Relaxed structures: TaNbCP

Films of TaNbCP with (11-20) faces were cut to different thicknesses. Each has the bulk's composition, and bare surfaces. Indices refer to the conventional cell of the ordered crystal (P-6m2). The in-plane lattice was held at the bulk's, and all atoms relaxed.

The (11-20) surface of TaNbCP (P-6m2), 4.0 Å film, relaxed in PBE (GPAW) (doubtful: the cells may differ in a second way, such as a distortion that only some of them made, so their differences needn't come from the stated change):
8
Lattice="4.676 0 0 0 6.9972 0 0 0 15.0181" pbc="T T F"
P 2.607 0.872 5.62
Nb 0.269 0.875 6.459
C 0.269 2.625 7.507
Ta 2.607 2.625 7.507
C 0.269 6.124 7.512
Ta 2.607 6.124 7.511
Nb 0.269 4.373 8.559
P 2.607 4.37 9.398

The (11-20) surface of TaNbCP (P-6m2), 6.1 Å film, relaxed in PBE (GPAW) (doubtful: the cells may differ in a second way, such as a distortion that only some of them made, so their differences needn't come from the stated change):
12
Lattice="4.676 0 0 0 6.9972 0 0 0 17.0362" pbc="T T F"
P 2.607 1.425 6.004
Nb 0.269 1.036 6.702
C 0.269 6.007 6.925
Ta 2.607 6.161 7.123
Ta 2.607 1.809 8.518
C 0.269 2.042 8.518
P 2.607 4.183 8.518
Nb 0.269 4.69 8.518
Ta 2.607 6.161 9.914
C 0.269 6.007 10.111
Nb 0.269 1.036 10.335
P 2.607 1.425 11.032

The (11-20) surface of TaNbCP (P-6m2), 8.1 Å film, relaxed in PBE (GPAW) (doubtful: the cells may differ in a second way, such as a distortion that only some of them made, so their differences needn't come from the stated change):
16
Lattice="4.676 0 0 0 6.9972 0 0 0 19.0544" pbc="T T F"
P 2.607 1.62 6.099
Nb 0.269 1.203 6.835
C 0.269 6.232 7.183
Ta 2.607 6.372 7.213
P 2.607 4.142 7.99
Nb 0.269 4.544 8.505
C 0.269 2.016 8.748
Ta 2.607 1.86 8.756
Ta 2.607 5.358 10.299
C 0.269 5.514 10.307
Nb 0.269 1.045 10.549
P 2.607 0.644 11.064
Ta 2.607 2.874 11.841
C 0.269 2.733 11.872
Nb 0.269 4.702 12.219
P 2.607 5.119 12.955
